Relaxed structures: Gd2CN2O2

Biaxial strain was applied to Gd2CN2O2 in the (0001) plane. Positive strain is tensile. The atoms and the rest of the lattice relaxed, so that the only stress is the imposed one.

Gd2CN2O2 (P-3m1), -0.75% biaxial strain in the (0001) plane, spin-polarized, relaxed in PBEsol:
{"group": "P-3m1", "cell": {"a": 3.725, "c": 8.21}, "sites": [["C", "1a", 0, 0, 0], ["Gd", "2d", "1/3", "2/3", 0.321], ["N", "2c", 0, 0, 0.1502], ["O", "2d", "1/3", "2/3", 0.6022]]}

Gd2CN2O2 (P-3m1), -0.75% biaxial strain in the (0001) plane, spin-polarized, relaxed in r2SCAN:
{"group": "P-3m1", "cell": {"a": 3.75, "c": 8.275}, "sites": [["C", "1a", 0, 0, 0], ["Gd", "2d", "1/3", "2/3", 0.3207], ["N", "2c", 0, 0, 0.1483], ["O", "2d", "1/3", "2/3", 0.6026]]}

Gd2CN2O2 (P-3m1), +0.75% biaxial strain in the (0001) plane, spin-polarized, relaxed in PBEsol:
{"group": "P-3m1", "cell": {"a": 3.781, "c": 8.115}, "sites": [["C", "1a", 0, 0, 0], ["Gd", "2d", "1/3", "2/3", 0.3218], ["N", "2c", 0, 0, 0.152], ["O", "2d", "1/3", "2/3", 0.6029]]}

Gd2CN2O2 (P-3m1), +0.75% biaxial strain in the (0001) plane, spin-polarized, relaxed in r2SCAN:
{"group": "P-3m1", "cell": {"a": 3.807, "c": 8.18}, "sites": [["C", "1a", 0, 0, 0], ["Gd", "2d", "1/3", "2/3", 0.3215], ["N", "2c", 0, 0, 0.1501], ["O", "2d", "1/3", "2/3", 0.6031]]}

Gd2CN2O2 (P-3m1), +1.5% biaxial strain in the (0001) plane, spin-polarized, relaxed in PBEsol:
{"group": "P-3m1", "cell": {"a": 3.809, "c": 8.068}, "sites": [["C", "1a", 0, 0, 0], ["Gd", "2d", "1/3", "2/3", 0.3221], ["N", "2c", 0, 0, 0.153], ["O", "2d", "1/3", "2/3", 0.6032]]}

Gd2CN2O2 (P-3m1), +1.5% biaxial strain in the (0001) plane, spin-polarized, relaxed in r2SCAN:
{"group": "P-3m1", "cell": {"a": 3.835, "c": 8.134}, "sites": [["C", "1a", 0, 0, 0], ["Gd", "2d", "1/3", "2/3", 0.3218], ["N", "2c", 0, 0, 0.151], ["O", "2d", "1/3", "2/3", 0.6033]]}

Gd2CN2O2 (P-3m1), +1.5% biaxial strain in the (0001) plane, other dimensions held, spin-polarized, relaxed in PBEsol:
{"group": "P-3m1", "cell": {"a": 3.809, "c": 8.162}, "sites": [["C", "1a", 0, 0, 0], ["Gd", "2d", "1/3", "2/3", 0.3225], ["N", "2c", 0, 0, 0.1514], ["O", "2d", "1/3", "2/3", 0.6027]]}

Gd2CN2O2 (P-3m1), +1.5% biaxial strain in the (0001) plane, other dimensions held, spin-polarized, relaxed in r2SCAN:
{"group": "P-3m1", "cell": {"a": 3.835, "c": 8.227}, "sites": [["C", "1a", 0, 0, 0], ["Gd", "2d", "1/3", "2/3", 0.3222], ["N", "2c", 0, 0, 0.1495], ["O", "2d", "1/3", "2/3", 0.6029]]}
